Relaxed structures: Cu2NiO3

Films of Cu2NiO3 with (100) faces were cut to different thicknesses. Each has the bulk's composition, and bare surfaces. Indices refer to the conventional cell of the ordered crystal (Pmmn). The in-plane lattice was held at the bulk's, and all atoms relaxed.

The (100) surface of Cu2NiO3 (Pmmn), 3.9 Å film, spin-polarized, not the ground state, relaxed in r2SCAN:
12
Lattice="9.3478 0 0 0 3.1505 0 0 0 14.9735" pbc="T T F"
O 0 1.4 6.38
Cu 1.574 0.464 6.483
Cu 7.774 0.464 6.483
O 3.351 3.036 6.535
O 5.997 3.036 6.535
Ni 4.674 1.391 6.605
O 1.323 0.114 8.439
O 8.025 0.114 8.439
Ni 0 1.759 8.368
Cu 3.1 2.686 8.491
Cu 6.248 2.686 8.491
O 4.674 1.75 8.594

The (100) surface of Cu2NiO3 (Pmmn), 3.9 Å film, spin-polarized, not the ground state, relaxed in PBEsol (doubtful):
12
Lattice="9.3462 0 0 0 3.1393 0 0 0 14.9735" pbc="T T F"
O 3.466 0.19 6.377
O 5.88 0.19 6.377
Cu 1.68 0.523 6.516
Cu 7.666 0.523 6.516
O 0 1.229 6.497
Ni 4.673 1.684 6.529
Ni 0 1.455 8.444
O 4.673 1.911 8.477
Cu 2.993 2.616 8.458
Cu 6.353 2.616 8.458
O 1.207 2.949 8.596
O 8.139 2.949 8.596

The (100) surface of Cu2NiO3 (Pmmn), 5.9 Å film, spin-polarized, not the ground state, relaxed in r2SCAN:
18
Lattice="9.3478 0 0 0 3.1505 0 0 0 16.947" pbc="T T F"
Cu 1.581 0.515 6.458
Cu 7.767 0.515 6.458
Ni 4.674 1.304 6.514
O 0 1.475 6.544
O 3.316 2.955 6.512
O 6.032 2.955 6.512
O 1.304 0.075 8.474
O 8.043 0.075 8.474
Ni 0 1.671 8.474
O 4.674 1.673 8.474
Cu 3.142 2.743 8.474
Cu 6.206 2.743 8.474
Ni 4.674 1.304 10.433
O 0 1.475 10.403
O 3.316 2.955 10.435
O 6.032 2.955 10.435
Cu 1.581 0.515 10.489
Cu 7.767 0.515 10.489

The (100) surface of Cu2NiO3 (Pmmn), 5.9 Å film, spin-polarized, not the ground state, relaxed in PBEsol (doubtful):
18
Lattice="9.3462 0 0 0 3.1393 0 0 0 16.947" pbc="T T F"
Cu 1.613 0.486 6.445
Cu 7.733 0.486 6.445
Ni 4.673 1.367 6.519
O 3.393 3.056 6.491
O 5.953 3.056 6.491
O 0 1.373 6.57
Ni 0 1.533 8.474
O 4.673 1.771 8.474
Cu 3.11 2.773 8.474
Cu 6.236 2.773 8.474
O 1.237 3.049 8.474
O 8.109 3.049 8.474
O 0 1.373 10.377
Ni 4.673 1.367 10.428
Cu 1.613 0.486 10.502
Cu 7.733 0.486 10.502
O 3.393 3.056 10.456
O 5.953 3.056 10.456

The (100) surface of Cu2NiO3 (Pmmn), 7.9 Å film, spin-polarized, not the ground state, relaxed in r2SCAN:
24
Lattice="9.3478 0 0 0 3.1505 0 0 0 18.9205" pbc="T T F"
Cu 1.563 0.543 6.48
Cu 7.784 0.543 6.48
Ni 4.674 1.294 6.495
O 0 1.538 6.467
O 3.298 2.953 6.491
O 6.05 2.953 6.491
Ni 0 1.919 8.428
Cu 3.169 2.729 8.432
Cu 6.179 2.729 8.432
O 1.393 0.295 8.517
O 7.954 0.295 8.517
O 4.674 1.605 8.482
O 0 1.546 10.438
O 3.28 2.856 10.403
O 6.067 2.856 10.403
Cu 1.505 0.421 10.488
Cu 7.843 0.421 10.488
Ni 4.674 1.232 10.493
O 1.376 0.198 12.43
O 7.972 0.198 12.43
Ni 0 1.856 12.426
Cu 3.11 2.607 12.441
Cu 6.237 2.607 12.441
O 4.674 1.613 12.454

The (100) surface of Cu2NiO3 (Pmmn), 7.9 Å film, spin-polarized, not the ground state, relaxed in PBEsol (doubtful):
24
Lattice="9.3462 0 0 0 3.1393 0 0 0 18.9205" pbc="T T F"
O 3.388 0.003 6.43
O 5.958 0.003 6.43
Cu 1.614 0.599 6.409
Cu 7.732 0.599 6.409
Ni 4.673 1.48 6.431
O 0 1.463 6.549
Cu 3.155 2.853 8.363
Cu 6.191 2.853 8.363
Ni 0 1.722 8.474
O 4.673 1.722 8.46
O 1.286 0.117 8.614
O 8.06 0.117 8.614
O 3.387 3.023 10.306
O 5.959 3.023 10.306
Ni 4.673 1.417 10.446
O 0 1.417 10.461
Cu 1.518 0.286 10.557
Cu 7.828 0.286 10.557
O 4.673 1.676 12.371
Ni 0 1.66 12.489
Cu 3.059 2.541 12.512
Cu 6.287 2.541 12.512
O 1.285 3.136 12.491
O 8.061 3.136 12.491
